Relaxed structures from a DFT study of interstitial Ti in WS2 (P63/mmc)

They can include metastable forms and reference structures, such as a clean host or a free molecule. Learned potentials proposed many of the starting structures, and made any amorphous part.

A periodic cell (S36TiW18, charge +3, net moment 1 μB), relaxed in HSE06:
55
Lattice="9.5115 0 0 4.7557 8.2372 0 0 0 12.4942" pbc="T T T"
Ti 14.264 8.236 -0.001
S 1.622 0.905 1.604
S 4.751 0.92 1.589
S 7.895 0.942 1.57
S 3.166 3.669 1.583
S 6.342 3.672 1.579
S 9.511 3.681 1.586
S 4.787 6.388 1.602
S 7.936 6.408 1.6
S 11.083 6.408 1.589
W 3.18 1.844 3.135
W 6.321 1.844 3.127
W 9.506 1.839 3.125
W 4.75 4.556 3.132
W 7.918 4.574 3.14
W 11.093 4.576 3.136
W 9.507 7.327 3.143
W 12.671 7.319 3.126
W 6.355 7.31 3.164
S 1.587 0.931 4.681
S 4.758 0.932 4.691
S 7.923 0.923 4.666
S 3.172 3.668 4.691
S 6.332 3.66 4.691
S 9.511 3.657 4.682
S 4.747 6.403 4.681
S 7.937 6.404 4.702
S 11.106 6.417 4.685
S 3.162 1.821 7.802
S 6.33 1.833 7.785
S 9.519 1.834 7.806
S 4.756 4.58 7.806
S 7.934 4.577 7.797
S 11.094 4.569 7.796
S 6.344 7.313 7.821
S 9.508 7.304 7.797
S 12.68 7.306 7.807
W 4.76 0.91 9.344
W 7.912 0.927 9.323
W 6.349 3.663 9.348
W 1.596 0.918 9.361
W 3.173 3.661 9.351
W 9.517 3.68 9.356
W 4.761 6.398 9.363
W 7.946 6.394 9.361
W 11.086 6.393 9.353
S 3.183 1.829 10.898
S 6.331 1.829 10.888
S 9.481 1.847 10.886
S 4.756 4.556 10.901
S 7.925 4.565 10.909
S 11.1 4.568 10.904
S 6.37 7.297 10.918
S 9.516 7.317 10.899
S 12.645 7.333 10.883

A periodic cell (S36TiW18, charge +2, net moment 2 μB), relaxed in HSE06:
55
Lattice="9.5115 0 0 4.7557 8.2372 0 0 0 12.4942" pbc="T T T"
S 4.756 0.883 1.626
S 3.171 3.629 1.623
S 6.344 3.631 1.617
S 9.513 3.631 1.629
S 7.93 6.374 1.63
S 11.094 6.373 1.632
S 1.609 0.893 1.661
S 7.91 0.893 1.665
S 4.759 6.362 1.662
W 3.184 1.805 3.18
W 6.319 1.808 3.175
W 9.508 1.807 3.196
W 4.755 4.52 3.173
W 7.922 4.539 3.174
W 11.095 4.539 3.176
W 6.35 7.279 3.198
W 9.508 7.287 3.177
W 12.665 7.278 3.201
S 1.597 0.89 4.729
S 4.759 0.887 4.728
S 7.915 0.89 4.728
S 3.176 3.63 4.727
S 6.339 3.628 4.727
S 9.512 3.635 4.728
S 4.756 6.361 4.728
S 7.934 6.369 4.73
S 11.09 6.369 4.731
S 3.178 1.833 7.749
S 6.333 1.832 7.75
S 9.511 1.84 7.752
S 4.755 4.567 7.752
S 7.928 4.572 7.754
S 11.09 4.57 7.753
S 6.352 7.311 7.753
S 9.507 7.314 7.752
S 12.67 7.311 7.752
W 1.601 0.923 9.279
W 4.759 0.914 9.303
W 7.917 0.923 9.283
W 3.172 3.663 9.305
W 6.345 3.662 9.307
W 9.512 3.68 9.308
W 4.759 6.394 9.284
W 7.947 6.393 9.306
W 11.082 6.396 9.3
S 3.173 1.828 10.848
S 9.509 1.838 10.819
S 6.357 7.309 10.816
S 12.657 7.308 10.818
S 6.337 1.827 10.85
S 4.754 4.57 10.851
S 7.923 4.57 10.864
S 11.096 4.572 10.857
S 9.511 7.318 10.854
Ti 4.75 8.214 12.487

A periodic cell (S36TiW18, charge +1, net moment 3 μB), relaxed in HSE06:
55
Lattice="9.5115 0 0 4.7557 8.2372 0 0 0 12.4942" pbc="T T T"
S 4.757 0.882 1.636
S 3.171 3.63 1.635
S 6.345 3.632 1.632
S 9.512 3.621 1.647
S 7.922 6.378 1.648
S 11.104 6.379 1.649
S 1.573 0.875 1.697
S 7.937 0.879 1.695
S 4.758 6.39 1.691
W 3.181 1.801 3.186
W 6.325 1.803 3.187
W 9.506 1.816 3.239
W 4.753 4.528 3.185
W 7.926 4.541 3.191
W 11.092 4.539 3.19
W 6.355 7.274 3.239
W 9.508 7.285 3.191
W 12.663 7.277 3.237
S 4.758 0.888 4.737
S 3.177 3.627 4.735
S 6.338 3.628 4.735
S 1.606 0.894 4.758
S 7.908 0.894 4.76
S 9.513 3.648 4.754
S 4.756 6.354 4.759
S 7.946 6.364 4.755
S 11.08 6.364 4.753
S 3.187 1.837 7.727
S 6.321 1.837 7.725
S 9.511 1.847 7.721
S 4.753 4.553 7.726
S 7.929 4.573 7.745
S 11.089 4.573 7.745
S 6.359 7.307 7.721
S 9.508 7.313 7.743
S 12.661 7.307 7.722
W 1.604 0.924 9.244
W 7.912 0.928 9.242
W 4.761 6.385 9.241
W 4.759 0.916 9.29
W 3.175 3.662 9.29
W 6.34 3.659 9.29
W 9.513 3.673 9.296
W 7.942 6.398 9.293
W 11.086 6.399 9.294
S 3.163 1.823 10.831
S 6.345 1.823 10.833
S 9.509 1.811 10.79
S 4.754 4.58 10.834
S 7.922 4.569 10.849
S 11.096 4.571 10.846
S 6.33 7.322 10.786
S 9.509 7.319 10.845
S 12.694 7.325 10.782
Ti 4.751 8.216 12.487

A periodic cell (S36TiW18, net moment 4 μB), relaxed in HSE06:
55
Lattice="9.5115 0 0 4.7557 8.2372 0 0 0 12.4942" pbc="T T T"
S 4.762 0.924 1.642
S 3.174 3.665 1.643
S 6.339 3.662 1.638
S 9.511 3.664 1.649
S 7.926 6.414 1.644
S 1.576 0.908 1.695
S 7.94 0.912 1.684
S 4.758 6.426 1.687
S 11.1 6.414 1.653
W 3.177 1.836 3.191
W 6.339 1.832 3.198
W 9.501 1.852 3.239
W 4.751 4.567 3.197
W 7.921 4.583 3.194
W 11.094 4.572 3.193
W 6.365 7.3 3.241
W 9.501 7.325 3.195
W 12.665 7.324 3.239
S 4.757 0.927 4.743
S 3.172 3.663 4.742
S 6.334 3.662 4.743
S 1.601 0.925 4.761
S 7.914 0.928 4.776
S 9.511 3.688 4.754
S 4.752 6.399 4.768
S 7.947 6.399 4.763
S 11.077 6.402 4.754
S 3.19 1.835 7.733
S 6.32 1.837 7.724
S 9.515 1.839 7.72
S 4.756 4.549 7.734
S 7.932 4.576 7.745
S 11.095 4.575 7.745
S 6.351 7.308 7.712
S 9.509 7.309 7.745
S 12.666 7.311 7.726
W 1.603 0.911 9.248
W 7.902 0.937 9.246
W 4.766 6.385 9.25
W 4.766 0.911 9.293
W 3.172 3.665 9.295
W 6.346 3.653 9.294
W 9.515 3.671 9.29
W 7.926 6.405 9.29
W 11.089 6.401 9.297
S 3.167 1.823 10.835
S 6.341 1.822 10.844
S 9.51 1.812 10.798
S 4.756 4.572 10.838
S 7.927 4.575 10.85
S 11.093 4.572 10.844
S 6.325 7.324 10.807
S 9.505 7.313 10.846
S 12.69 7.329 10.793
Ti 9.507 0.012 12.492

A periodic cell (S36TiW18, charge +4), relaxed in HSE06:
55
Lattice="9.5115 0 0 4.7557 8.2372 0 0 0 12.4942" pbc="T T T"
Ti 9.505 0.005 0.016
S 1.624 0.938 1.517
S 4.755 0.917 1.545
S 7.883 0.948 1.51
S 3.168 3.666 1.542
S 6.348 3.67 1.532
S 9.515 3.691 1.542
S 4.761 6.364 1.514
S 7.949 6.403 1.544
S 11.08 6.402 1.547
W 3.178 1.837 3.084
W 6.326 1.841 3.081
W 9.504 1.841 3.062
W 4.755 4.556 3.081
W 7.918 4.574 3.091
W 11.097 4.575 3.096
W 6.346 7.314 3.067
W 9.508 7.326 3.097
W 12.672 7.32 3.066
S 1.578 0.917 4.613
S 4.759 0.931 4.644
S 7.932 0.919 4.615
S 3.181 3.663 4.645
S 6.337 3.661 4.644
S 9.51 3.651 4.634
S 4.757 6.414 4.615
S 7.915 6.415 4.638
S 11.112 6.42 4.638
S 3.157 1.818 7.847
S 6.351 1.822 7.849
S 7.932 4.578 7.846
S 11.084 4.575 7.844
S 9.507 7.303 7.846
S 9.509 1.826 7.872
S 4.757 4.583 7.85
S 6.337 7.317 7.87
S 12.686 7.319 7.874
W 1.597 0.918 9.416
W 4.759 0.91 9.39
W 7.92 0.923 9.419
W 3.169 3.662 9.39
W 6.349 3.663 9.396
W 9.512 3.68 9.409
W 4.763 6.394 9.419
W 7.94 6.397 9.41
W 11.089 6.4 9.405
S 3.185 1.834 10.938
S 6.319 1.834 10.942
S 4.752 4.548 10.943
S 11.1 4.57 10.946
S 9.511 7.321 10.944
S 9.509 1.863 10.973
S 7.918 4.568 10.957
S 6.37 7.297 10.976
S 12.653 7.3 10.969

A periodic cell (S36TiW18, charge +3, net moment 1 μB), relaxed in DD-RSH-CAM:
55
Lattice="9.5115 0 0 4.7557 8.2372 0 0 0 12.4942" pbc="T T T"
Ti 14.264 8.236 -0.001
S 1.623 0.907 1.604
S 4.751 0.921 1.586
S 7.895 0.942 1.57
S 3.167 3.669 1.581
S 6.342 3.672 1.576
S 9.511 3.682 1.585
S 4.787 6.386 1.602
S 7.936 6.408 1.598
S 11.084 6.408 1.587
W 3.181 1.845 3.136
W 6.321 1.844 3.128
W 9.507 1.84 3.126
W 4.75 4.556 3.133
W 7.918 4.574 3.141
W 11.094 4.576 3.137
W 9.508 7.327 3.144
W 12.671 7.319 3.127
W 6.355 7.311 3.164
S 1.588 0.931 4.684
S 4.759 0.933 4.694
S 7.923 0.924 4.669
S 3.173 3.669 4.696
S 6.333 3.66 4.694
S 9.511 3.658 4.686
S 4.748 6.403 4.685
S 7.937 6.404 4.705
S 11.106 6.417 4.688
S 3.161 1.82 7.799
S 6.33 1.833 7.783
S 9.519 1.834 7.802
S 4.756 4.579 7.802
S 7.934 4.577 7.794
S 11.094 4.569 7.792
S 6.344 7.313 7.818
S 9.508 7.304 7.794
S 12.679 7.306 7.803
W 4.759 0.91 9.344
W 7.912 0.927 9.323
W 6.349 3.663 9.347
W 1.596 0.918 9.36
W 3.173 3.661 9.35
W 9.516 3.681 9.355
W 4.76 6.397 9.361
W 7.946 6.393 9.36
W 11.086 6.392 9.352
S 3.183 1.829 10.9
S 6.33 1.829 10.89
S 9.481 1.849 10.886
S 4.756 4.555 10.903
S 7.924 4.565 10.912
S 11.1 4.568 10.906
S 6.37 7.297 10.918
S 9.515 7.317 10.901
S 12.643 7.33 10.883

A periodic cell (S36TiW18, charge +2, net moment 2 μB), relaxed in DD-RSH-CAM:
55
Lattice="9.5115 0 0 4.7557 8.2372 0 0 0 12.4942" pbc="T T T"
S 4.757 0.884 1.621
S 3.172 3.63 1.618
S 6.344 3.631 1.614
S 9.512 3.632 1.624
S 7.93 6.374 1.626
S 11.097 6.375 1.625
S 1.611 0.894 1.659
S 7.902 0.9 1.653
S 4.761 6.352 1.652
W 3.186 1.806 3.176
W 6.319 1.807 3.175
W 9.507 1.807 3.192
W 4.754 4.521 3.173
W 7.921 4.538 3.172
W 11.095 4.539 3.171
W 6.35 7.278 3.196
W 9.509 7.287 3.173
W 12.668 7.28 3.192
S 1.598 0.891 4.727
S 4.758 0.886 4.729
S 7.916 0.89 4.727
S 3.175 3.63 4.727
S 6.338 3.628 4.728
S 9.513 3.635 4.727
S 4.756 6.362 4.727
S 7.935 6.369 4.73
S 11.094 6.371 4.728
S 3.173 1.83 7.752
S 6.332 1.832 7.75
S 9.511 1.839 7.753
S 4.754 4.566 7.753
S 7.928 4.572 7.753
S 11.091 4.57 7.753
S 6.351 7.311 7.754
S 9.508 7.314 7.751
S 12.669 7.31 7.753
W 1.599 0.921 9.288
W 4.758 0.914 9.307
W 7.917 0.924 9.285
W 3.172 3.662 9.309
W 6.346 3.663 9.309
W 9.513 3.68 9.308
W 4.76 6.394 9.288
W 7.947 6.393 9.305
W 11.081 6.394 9.303
S 9.507 1.847 10.83
S 6.366 7.303 10.828
S 12.654 7.307 10.82
S 3.17 1.826 10.855
S 6.337 1.827 10.854
S 4.754 4.57 10.857
S 7.923 4.57 10.867
S 11.095 4.571 10.863
S 9.51 7.317 10.859
Ti 4.75 8.214 12.487

A periodic cell (S36TiW18, charge +1, net moment 3 μB), relaxed in DD-RSH-CAM:
55
Lattice="9.5115 0 0 4.7557 8.2372 0 0 0 12.4942" pbc="T T T"
S 4.758 0.882 1.628
S 3.172 3.629 1.627
S 6.344 3.631 1.624
S 9.514 3.627 1.635
S 7.927 6.375 1.637
S 11.104 6.379 1.641
S 1.575 0.878 1.693
S 7.934 0.885 1.689
S 4.759 6.382 1.684
W 3.181 1.8 3.182
W 6.321 1.802 3.185
W 9.502 1.827 3.235
W 4.752 4.526 3.183
W 7.927 4.541 3.187
W 11.093 4.54 3.185
W 6.358 7.266 3.232
W 9.509 7.287 3.186
W 12.666 7.278 3.227
S 4.757 0.888 4.738
S 3.176 3.625 4.735
S 6.338 3.628 4.736
S 1.602 0.891 4.754
S 7.908 0.893 4.758
S 9.514 3.653 4.756
S 4.755 6.353 4.756
S 7.948 6.365 4.755
S 11.083 6.366 4.75
S 3.184 1.835 7.73
S 6.319 1.836 7.725
S 9.512 1.847 7.724
S 4.753 4.548 7.724
S 7.929 4.573 7.745
S 11.09 4.576 7.745
S 6.359 7.308 7.723
S 9.509 7.313 7.742
S 12.665 7.309 7.726
W 7.909 0.935 9.249
W 4.765 6.373 9.245
W 1.6 0.923 9.254
W 4.758 0.914 9.294
W 3.173 3.661 9.295
W 6.34 3.66 9.294
W 9.515 3.675 9.297
W 7.946 6.399 9.295
W 11.085 6.401 9.298
S 3.163 1.822 10.839
S 6.339 1.825 10.844
S 9.508 1.819 10.797
S 4.753 4.574 10.845
S 6.334 7.316 10.791
S 12.692 7.322 10.787
S 7.923 4.57 10.856
S 11.094 4.572 10.853
S 9.509 7.319 10.853
Ti 4.752 8.216 12.487

A periodic cell (S36TiW18, net moment 4 μB), relaxed in DD-RSH-CAM:
55
Lattice="9.5115 0 0 4.7557 8.2372 0 0 0 12.4942" pbc="T T T"
S 4.762 0.925 1.634
S 3.177 3.664 1.636
S 6.337 3.661 1.63
S 9.513 3.672 1.634
S 7.934 6.41 1.632
S 11.1 6.413 1.643
S 1.581 0.912 1.69
S 7.933 0.916 1.678
S 4.757 6.416 1.679
W 3.179 1.836 3.188
W 6.333 1.834 3.199
W 9.495 1.867 3.23
W 4.751 4.564 3.198
W 7.923 4.582 3.189
W 11.097 4.572 3.188
W 6.371 7.289 3.231
W 9.504 7.327 3.19
W 12.666 7.324 3.229
S 4.756 0.927 4.745
S 3.171 3.661 4.744
S 6.335 3.663 4.745
S 1.594 0.923 4.754
S 7.915 0.928 4.771
S 9.512 3.692 4.756
S 4.752 6.4 4.764
S 7.951 6.4 4.763
S 11.079 6.403 4.752
S 3.188 1.834 7.736
S 6.316 1.837 7.724
S 9.515 1.837 7.724
S 4.755 4.545 7.733
S 7.931 4.575 7.742
S 11.096 4.576 7.744
S 6.351 7.308 7.717
S 9.51 7.309 7.743
S 12.672 7.314 7.734
W 1.602 0.912 9.258
W 4.763 0.909 9.298
W 7.896 0.947 9.256
W 3.17 3.664 9.3
W 6.345 3.654 9.299
W 9.515 3.675 9.289
W 4.771 6.37 9.258
W 7.933 6.404 9.29
W 11.087 6.401 9.299
S 3.167 1.824 10.844
S 9.511 1.822 10.806
S 6.332 7.32 10.812
S 12.686 7.324 10.798
S 6.333 1.826 10.856
S 4.754 4.564 10.853
S 7.929 4.576 10.857
S 11.09 4.572 10.851
S 9.505 7.312 10.854
Ti 9.507 0.011 12.491

A periodic cell (S36TiW18, charge +4), relaxed in DD-RSH-CAM:
55
Lattice="9.5115 0 0 4.7557 8.2372 0 0 0 12.4942" pbc="T T T"
Ti 9.505 0.005 0.016
S 1.624 0.938 1.516
S 4.755 0.918 1.543
S 7.885 0.948 1.509
S 3.168 3.667 1.541
S 6.348 3.67 1.53
S 9.516 3.692 1.542
S 4.762 6.365 1.512
S 7.949 6.403 1.544
S 11.08 6.402 1.546
W 3.178 1.838 3.085
W 6.325 1.842 3.081
W 9.504 1.842 3.063
W 4.755 4.556 3.082
W 7.918 4.574 3.094
W 11.098 4.575 3.098
W 6.347 7.314 3.068
W 9.508 7.327 3.099
W 12.671 7.319 3.067
S 1.578 0.918 4.617
S 4.76 0.932 4.648
S 7.933 0.92 4.619
S 3.182 3.662 4.65
S 6.336 3.66 4.649
S 9.511 3.652 4.639
S 4.757 6.414 4.619
S 7.916 6.415 4.643
S 11.113 6.421 4.643
S 3.156 1.817 7.842
S 6.351 1.821 7.844
S 4.756 4.583 7.846
S 7.933 4.578 7.842
S 11.083 4.575 7.84
S 9.507 7.302 7.841
S 9.509 1.825 7.868
S 6.337 7.316 7.866
S 12.686 7.319 7.87
W 1.597 0.918 9.415
W 4.758 0.909 9.388
W 7.92 0.923 9.418
W 3.169 3.662 9.388
W 6.349 3.663 9.393
W 9.512 3.68 9.409
W 4.763 6.393 9.418
W 7.94 6.397 9.409
W 11.089 6.399 9.405
S 3.186 1.834 10.939
S 6.318 1.834 10.943
S 4.751 4.546 10.944
S 11.099 4.57 10.947
S 9.511 7.32 10.946
S 9.509 1.862 10.974
S 7.917 4.568 10.958
S 6.369 7.297 10.977
S 12.653 7.3 10.97
